Magnetic moments of HoMn2CSb (Cmcm)

The starting structure is that of LaFe2AsN (Cmcm), with La replaced by Ho, Fe replaced by Mn, N replaced by C, and As replaced by Sb.

VASP relaxed the atoms and the lattice in PBE, with PBE PAW potentials (C, Mn_pv, Sb, Ho_3), a 520 eV cutoff, Gaussian smearing of 0.1 eV and 7×4×3 k-points along the computed cell's own vectors. The spins are collinear and spin–orbit coupling is left out, so no moment has an orbital part. An atom's moment is the part within a sphere round it, so the atoms' moments needn't add up to the cell's. In a test, such moments on V to Ni lay typically 0.2 to 0.4 μB from measured ordered moments. In a test, a search of spin orders like the one below ended with antiparallel spins for three in four known antiferromagnets, and with parallel ones for seven in eight ferromagnets.

Computing times, on virtual CPUs of a shared server
Method | k-points | Work | Runs | Total CPU time
PBE (VASP) | 7×4×3 | 1 cell of 20 atoms, relaxed | 12 | 7 h
A total includes any relaxation, mostly from another method's geometry, and further runs for band edges, spin states, other properties or references, whose cells and meshes can differ.

The 4f electrons of Ho are frozen in the core, as in Ho³⁺, so no computed moment includes theirs. By Hund's rules the free ion has 10 μB, from spin and orbit together, and a crystal's field can lower that. The PBE formation energy is against the pure elements, each relaxed by the same method, and has no fitted corrections. In a test on known compounds, such values lay typically 0.05 eV per atom from measured enthalpies, and over 0.18 in one case of ten. It doesn't show whether the crystal is stable against other compounds.

The crystal is orthorhombic (Cmcm). Its 20-atom cell in extended XYZ format, in Å:
20
Lattice="3.7259 0 0 0 0 7.353 0 -11.8247 0" pbc="T T T"
C 0 0 0
C 0 0 3.676
C 1.863 -5.912 0
C 1.863 -5.912 3.676
Mn 1.863 -4.136 6.943
Mn 1.863 -7.689 0.41
Mn 1.863 -4.136 4.086
Mn 1.863 -7.689 3.267
Mn 0 -10.048 6.943
Mn 0 -1.777 0.41
Mn 0 -10.048 4.086
Mn 0 -1.777 3.267
Sb 1.863 -8.931 5.515
Sb 1.863 -2.894 1.838
Sb 0 -3.018 5.515
Sb 0 -8.806 1.838
Ho 1.863 -0.337 5.515
Ho 1.863 -11.487 1.838
Ho 0 -6.25 5.515
Ho 0 -5.575 1.838

Spin moments in μB, without the 4f electrons of Ho, in the same order of atoms:
PBE: 0.00 0.00 0.00 0.00 2.10 −2.10 2.10 −2.10 −2.10 2.10 −2.10 2.10 0.08 −0.08 −0.08 0.08 0.00 0.00 0.00 0.00

Property | Method and value
Net spin moment of the 20-atom cell, without the 4f electrons of Ho | PBE gives 0.00 μB
Formation energy | PBE gives −0.259 eV/atom
Volume | PBE gives 16.20 Å³ per atom

In PBE the state given has antiparallel spins that cancel, and no gap or one of under 0.1 eV. Its spins started with sizes of 4 μB on Mn. The cell was doubled to hold this order. The crystal was first relaxed from a start with parallel spins, and two other patterns of signs were then tried at that geometry. The lower lay 6 meV per atom of Mn below the first state, so it was relaxed in its turn and is the one given. The first had parallel spins, with a net moment of 12.27 μB for this cell. So small a difference leaves the true order open. The relaxation kept the symmetry of the atoms and their starting spins. Any distortions of under 0.02 Å were then averaged out.